Relaxed structures: ZrIrAs

In ZrIrAs, a fraction x of the Zr atoms was replaced by Hf. Every composition used one cell of 12 atoms with 4 of these sites, and the atoms and the lattice relaxed.

ZrIrAs (F-43m), relaxed in AM05 (VASP):
{"group": "F-43m", "cell": {"a": 6.081}, "sites": [["As", "4b", 0, 0, 0.5], ["Ir", "4d", 0.25, 0.25, 0.75], ["Zr", "4a", 0, 0, 0]]}

ZrIrAs (F-43m), relaxed in BEEF-vdW (VASP):
{"group": "F-43m", "cell": {"a": 6.171}, "sites": [["As", "4b", 0, 0, 0.5], ["Ir", "4d", 0.25, 0.25, 0.75], ["Zr", "4a", 0, 0, 0]]}

ZrIrAs (F-43m), relaxed in r2SCAN+D3(BJ) (our DFT code):
{"group": "F-43m", "cell": {"a": 6.098}, "sites": [["As", "4b", 0, 0, 0.5], ["Ir", "4d", 0.25, 0.25, 0.75], ["Zr", "4a", 0, 0, 0]]}

ZrIrAs (F-43m), relaxed in r2SCAN0 (our DFT code):
{"group": "F-43m", "cell": {"a": 6.083}, "sites": [["As", "4b", 0, 0, 0.5], ["Ir", "4d", 0.25, 0.25, 0.75], ["Zr", "4a", 0, 0, 0]]}

ZrIrAs (F-43m), relaxed in optB88-vdW (CP2K):
{"group": "F-43m", "cell": {"a": 6.173}, "sites": [["As", "4b", 0, 0, 0.5], ["Ir", "4d", 0.25, 0.25, 0.75], ["Zr", "4a", 0, 0, 0]]}

HfZr3Ir4As4 (P-43m), relaxed in PBEsol (Quantum ESPRESSO):
{"group": "P-43m", "cell": {"a": 6.087}, "sites": [["As", "1b", 0.5, 0.5, 0.5], ["As", "3d", 0, 0, 0.5], ["Hf", "1a", 0, 0, 0], ["Ir", "4e", 0.2495, 0.2495, 0.7505], ["Zr", "3c", 0, 0.5, 0.5]]}

HfZr3Ir4As4 (P-43m), relaxed in AM05 (VASP):
{"group": "P-43m", "cell": {"a": 6.074}, "sites": [["As", "1b", 0.5, 0.5, 0.5], ["As", "3d", 0, 0, 0.5], ["Hf", "1a", 0, 0, 0], ["Ir", "4e", 0.249, 0.249, 0.751], ["Zr", "3c", 0, 0.5, 0.5]]}

HfZr3Ir4As4 (P-43m), relaxed in BEEF-vdW (VASP):
{"group": "P-43m", "cell": {"a": 6.164}, "sites": [["As", "1b", 0.5, 0.5, 0.5], ["As", "3d", 0, 0, 0.5], ["Hf", "1a", 0, 0, 0], ["Ir", "4e", 0.2489, 0.2489, 0.7511], ["Zr", "3c", 0, 0.5, 0.5]]}

HfZr3Ir4As4 (P-43m), relaxed in r2SCAN0 (our DFT code):
{"group": "P-43m", "cell": {"a": 6.078}, "sites": [["As", "1b", 0.5, 0.5, 0.5], ["As", "3d", 0, 0, 0.5], ["Hf", "1a", 0, 0, 0], ["Ir", "4e", 0.2494, 0.2494, 0.7506], ["Zr", "3c", 0, 0.5, 0.5]]}

HfZr3Ir4As4 (P-43m), relaxed in HSE06 (our DFT code):
{"group": "P-43m", "cell": {"a": 6.094}, "sites": [["As", "1b", 0.5, 0.5, 0.5], ["As", "3d", 0, 0, 0.5], ["Hf", "1a", 0, 0, 0], ["Ir", "4e", 0.2495, 0.2495, 0.7505], ["Zr", "3c", 0, 0.5, 0.5]]}

HfZrIr2As2 (P-4m2), relaxed in r2SCAN (our DFT code):
{"group": "P-4m2", "cell": {"a": 4.321, "c": 6.11}, "sites": [["As", "1b", 0.5, 0.5, 0], ["As", "1d", 0, 0, 0.5], ["Hf", "1a", 0, 0, 0], ["Ir", "2g", 0, 0.5, 0.2482], ["Zr", "1c", 0.5, 0.5, 0.5]]}

HfZrIr2As2 (P-4m2), relaxed in PBEsol (Quantum ESPRESSO):
{"group": "P-4m2", "cell": {"a": 4.304, "c": 6.086}, "sites": [["As", "1b", 0.5, 0.5, 0], ["As", "1d", 0, 0, 0.5], ["Hf", "1a", 0, 0, 0], ["Ir", "2g", 0, 0.5, 0.249], ["Zr", "1c", 0.5, 0.5, 0.5]]}

HfZrIr2As2 (P-4m2), relaxed in AM05 (VASP):
{"group": "P-4m2", "cell": {"a": 4.29, "c": 6.067}, "sites": [["As", "1b", 0.5, 0.5, 0], ["As", "1d", 0, 0, 0.5], ["Hf", "1a", 0, 0, 0], ["Ir", "2g", 0, 0.5, 0.2479], ["Zr", "1c", 0.5, 0.5, 0.5]]}

HfZrIr2As2 (P-4m2), relaxed in BEEF-vdW (VASP):
{"group": "P-4m2", "cell": {"a": 4.355, "c": 6.16}, "sites": [["As", "1b", 0.5, 0.5, 0], ["As", "1d", 0, 0, 0.5], ["Hf", "1a", 0, 0, 0], ["Ir", "2g", 0, 0.5, 0.248], ["Zr", "1c", 0.5, 0.5, 0.5]]}

HfZrIr2As2 (P-4m2), relaxed in r2SCAN+D3(BJ) (our DFT code):
{"group": "P-4m2", "cell": {"a": 4.303, "c": 6.085}, "sites": [["As", "1b", 0.5, 0.5, 0], ["As", "1d", 0, 0, 0.5], ["Hf", "1a", 0, 0, 0], ["Ir", "2g", 0, 0.5, 0.2482], ["Zr", "1c", 0.5, 0.5, 0.5]]}

HfZrIr2As2 (P-4m2), relaxed in r2SCAN0 (our DFT code):
{"group": "P-4m2", "cell": {"a": 4.294, "c": 6.073}, "sites": [["As", "1b", 0.5, 0.5, 0], ["As", "1d", 0, 0, 0.5], ["Hf", "1a", 0, 0, 0], ["Ir", "2g", 0, 0.5, 0.2488], ["Zr", "1c", 0.5, 0.5, 0.5]]}

HfZrIr2As2 (P-4m2), relaxed in optB88-vdW (CP2K):
{"group": "P-4m2", "cell": {"a": 4.355, "c": 6.159}, "sites": [["As", "1b", 0.5, 0.5, 0], ["As", "1d", 0, 0, 0.5], ["Hf", "1a", 0, 0, 0], ["Ir", "2g", 0, 0.5, 0.2475], ["Zr", "1c", 0.5, 0.5, 0.5]]}

Hf3ZrIr4As4 (P-43m), relaxed in PBEsol (Quantum ESPRESSO):
{"group": "P-43m", "cell": {"a": 6.084}, "sites": [["As", "1a", 0, 0, 0], ["As", "3c", 0, 0.5, 0.5], ["Hf", "3d", 0, 0, 0.5], ["Ir", "4e", 0.2495, 0.2495, 0.2495], ["Zr", "1b", 0.5, 0.5, 0.5]]}

Hf3ZrIr4As4 (P-43m), relaxed in AM05 (VASP):
{"group": "P-43m", "cell": {"a": 6.062}, "sites": [["As", "1a", 0, 0, 0], ["As", "3c", 0, 0.5, 0.5], ["Hf", "3d", 0, 0, 0.5], ["Ir", "4e", 0.249, 0.249, 0.249], ["Zr", "1b", 0.5, 0.5, 0.5]]}

Hf3ZrIr4As4 (P-43m), relaxed in BEEF-vdW (VASP):
{"group": "P-43m", "cell": {"a": 6.152}, "sites": [["As", "1a", 0, 0, 0], ["As", "3c", 0, 0.5, 0.5], ["Hf", "3d", 0, 0, 0.5], ["Ir", "4e", 0.249, 0.249, 0.249], ["Zr", "1b", 0.5, 0.5, 0.5]]}

Hf3ZrIr4As4 (P-43m), relaxed in r2SCAN0 (our DFT code):
{"group": "P-43m", "cell": {"a": 6.068}, "sites": [["As", "1a", 0, 0, 0], ["As", "3c", 0, 0.5, 0.5], ["Hf", "3d", 0, 0, 0.5], ["Ir", "4e", 0.2494, 0.2494, 0.2494], ["Zr", "1b", 0.5, 0.5, 0.5]]}

Hf3ZrIr4As4 (P-43m), relaxed in HSE06 (our DFT code):
{"group": "P-43m", "cell": {"a": 6.088}, "sites": [["As", "1a", 0, 0, 0], ["As", "3c", 0, 0.5, 0.5], ["Hf", "3d", 0, 0, 0.5], ["Ir", "4e", 0.2495, 0.2495, 0.2495], ["Zr", "1b", 0.5, 0.5, 0.5]]}

HfIrAs (F-43m), relaxed in AM05 (VASP):
{"group": "F-43m", "cell": {"a": 6.055}, "sites": [["As", "4b", 0, 0, 0.5], ["Hf", "4a", 0, 0, 0], ["Ir", "4d", 0.25, 0.25, 0.75]]}

HfIrAs (F-43m), relaxed in BEEF-vdW (VASP):
{"group": "F-43m", "cell": {"a": 6.145}, "sites": [["As", "4b", 0, 0, 0.5], ["Hf", "4a", 0, 0, 0], ["Ir", "4d", 0.25, 0.25, 0.75]]}

HfIrAs (F-43m), relaxed in r2SCAN+D3(BJ) (our DFT code):
{"group": "F-43m", "cell": {"a": 6.074}, "sites": [["As", "4b", 0, 0, 0.5], ["Hf", "4a", 0, 0, 0], ["Ir", "4d", 0.25, 0.25, 0.75]]}

HfIrAs (F-43m), relaxed in r2SCAN0 (our DFT code):
{"group": "F-43m", "cell": {"a": 6.06}, "sites": [["As", "4b", 0, 0, 0.5], ["Hf", "4a", 0, 0, 0], ["Ir", "4d", 0.25, 0.25, 0.75]]}

HfIrAs (F-43m), relaxed in HSE06 (our DFT code):
{"group": "F-43m", "cell": {"a": 6.081}, "sites": [["As", "4b", 0, 0, 0.5], ["Hf", "4a", 0, 0, 0], ["Ir", "4d", 0.25, 0.25, 0.75]]}
